Relaxed structures: HgCdSeTe

One point defect at a time was put into HgCdSeTe: Se vacancy; Cu interstitial. The perfect cell has 32 atoms. Its lattice was held, and the atoms relaxed.

A neutral Se vacancy in HgCdSeTe (Pmm2), 32-atom cell, relaxed in PBE (Quantum ESPRESSO):
31
Lattice="-9.1223 0 -6.423 9.1223 0 -6.423 0 -9.1313 -6.423" pbc="T T T"
Hg -2.338 -6.854 -15.912
Se -2.29 -4.59 -14.452
Cd 0.001 -0.254 -12.954
Cd -0.034 -4.498 -12.946
Te -4.479 -6.972 -11.308
Te 9.041 -6.972 -11.308
Te 0.019 -6.884 -11.316
Te 4.542 -6.884 -11.316
Te -4.575 -2.441 -11.324
Te 0.373 -2.362 -11.119
Te 4.189 -2.362 -11.119
Hg -6.841 -6.29 -9.973
Hg -2.109 -2.518 -9.875
Hg 6.671 -2.518 -9.875
Hg -2.223 -6.854 -9.489
Hg 2.281 -6.847 -9.482
Se 2.281 -4.537 -8.185
Se -2.406 -0.14 -8.168
Hg 2.281 -0.572 -8.126
Se -2.271 -4.59 -8.029
Se -6.841 -4.504 -8.031
Se -6.841 -0.015 -8.011
Cd 0.101 -4.741 -6.684
Cd 4.461 -4.741 -6.684
Cd -4.526 -4.498 -6.523
Cd -4.562 -0.254 -6.531
Cd -0.547 -0.089 -6.329
Cd 5.109 -0.089 -6.329
Te 0.015 -2.441 -4.901
Hg 2.281 -2.177 -3.139
Se -2.154 -0.14 -1.745

A neutral Cu interstitial in HgCdSeTe (Pmm2), 32-atom cell, relaxed in PBE (Quantum ESPRESSO):
33
Lattice="-9.1223 0 -6.423 9.1223 0 -6.423 0 -9.1313 -6.423" pbc="T T T"
Hg 2.281 -6.873 -15.948
Hg -2.384 -6.885 -15.737
Se 2.281 -4.661 -14.403
Se -2.284 -4.546 -14.413
Se -6.842 -9.005 -14.327
Cd -0.011 -4.624 -12.95
Cu -6.842 -7.692 -12.193
Te -4.474 -6.873 -11.299
Te 9.035 -6.873 -11.299
Te 0.056 -2.337 -11.272
Te 4.506 -2.337 -11.272
Te -0.055 -6.893 -11.248
Te 4.616 -6.893 -11.248
Hg -2.275 -2.376 -9.668
Hg 6.837 -2.376 -9.668
Hg 2.281 -6.82 -9.623
Hg -6.842 -2.335 -9.39
Hg 2.281 -2.276 -9.448
Hg -2.177 -6.885 -9.314
Se 2.281 -4.588 -8.024
Se -2.277 -4.546 -7.99
Se -2.219 -0.119 -8.046
Se 6.78 -0.119 -8.046
Se 2.281 -0.001 -7.989
Cd -4.55 -4.624 -6.527
Cd 0.023 -4.563 -6.546
Cd 4.538 -4.563 -6.546
Cd -4.418 -0.087 -6.543
Cd 8.979 -0.087 -6.543
Cd 0.011 -0.041 -6.519
Cd 4.55 -0.041 -6.519
Te 0.064 -2.306 -4.814
Te 4.498 -2.306 -4.814
